Relaxed structures: MnCoZn2

In MnCoZn2, a fraction x of the Co atoms was replaced by Cu. Every composition used one cell of 16 atoms with 4 of these sites, and the atoms and the lattice relaxed.

MnCoZn2 (Pmmm), spin-polarized, relaxed in PBEsol (VASP):
{"group": "Pmmm", "cell": {"a": 2.599, "b": 3.637, "c": 5.169}, "sites": [["Co", "1c", 0, 0, 0.5], ["Mn", "1a", 0, 0, 0], ["Zn", "2t", 0.5, 0.5, 0.2579]]}

Mn2CoCuZn4 (Pmmm), spin-polarized, relaxed in PBEsol (VASP):
{"group": "Pmmm", "cell": {"a": 3.525, "b": 5.295, "c": 5.3}, "sites": [["Co", "1g", 0, 0.5, 0.5], ["Cu", "1e", 0, 0.5, 0], ["Mn", "1a", 0, 0, 0], ["Mn", "1c", 0, 0, 0.5], ["Zn", "4v", 0.5, 0.2565, 0.2529]]}

MnCuZn2 (Pmmm), spin-polarized, relaxed in PBEsol (VASP):
{"group": "Pmmm", "cell": {"a": 2.66, "b": 2.666, "c": 7.054}, "sites": [["Cu", "1c", 0, 0, 0.5], ["Mn", "1a", 0, 0, 0], ["Zn", "2t", 0.5, 0.5, 0.2522]]}
